Relaxed structures: PrNiSi

In PrNiSi, every Ni atom was replaced by Mn, Fe or Ru. Each began in the structure of PrNiSi, and the atoms and the lattice relaxed within its symmetry.

PrMnSi (P4/nmm), spin-polarized, relaxed in PBEsol (VASP):
{"group": "P4/nmm", "origin": 2, "cell": {"a": 3.926, "c": 7.004}, "sites": [["Mn", "2a", 0.25, 0.75, 0], ["Pr", "2c", 0.25, 0.25, 0.663], ["Si", "2c", 0.25, 0.25, 0.1908]]}

PrFeSi (P4/nmm), relaxed in PBEsol (VASP):
{"group": "P4/nmm", "origin": 2, "cell": {"a": 3.976, "c": 6.437}, "sites": [["Fe", "2a", 0.25, 0.75, 0], ["Pr", "2c", 0.25, 0.25, 0.6804], ["Si", "2c", 0.25, 0.25, 0.1826]]}

PrRuSi (P4/nmm), spin-polarized, relaxed in PBEsol (VASP):
{"group": "P4/nmm", "origin": 2, "cell": {"a": 4.167, "c": 6.71}, "sites": [["Pr", "2c", 0.25, 0.25, 0.6751], ["Ru", "2a", 0.25, 0.75, 0], ["Si", "2c", 0.25, 0.25, 0.1817]]}

PrRuSi (P4/nmm), held on the lattice of PrNiSi, spin-polarized, relaxed in PBEsol (VASP):
{"group": "P4/nmm", "origin": 2, "cell": {"a": 4.021, "c": 6.628}, "sites": [["Pr", "2c", 0.25, 0.25, 0.6643], ["Ru", "2a", 0.25, 0.75, 0], ["Si", "2c", 0.25, 0.25, 0.1914]]}
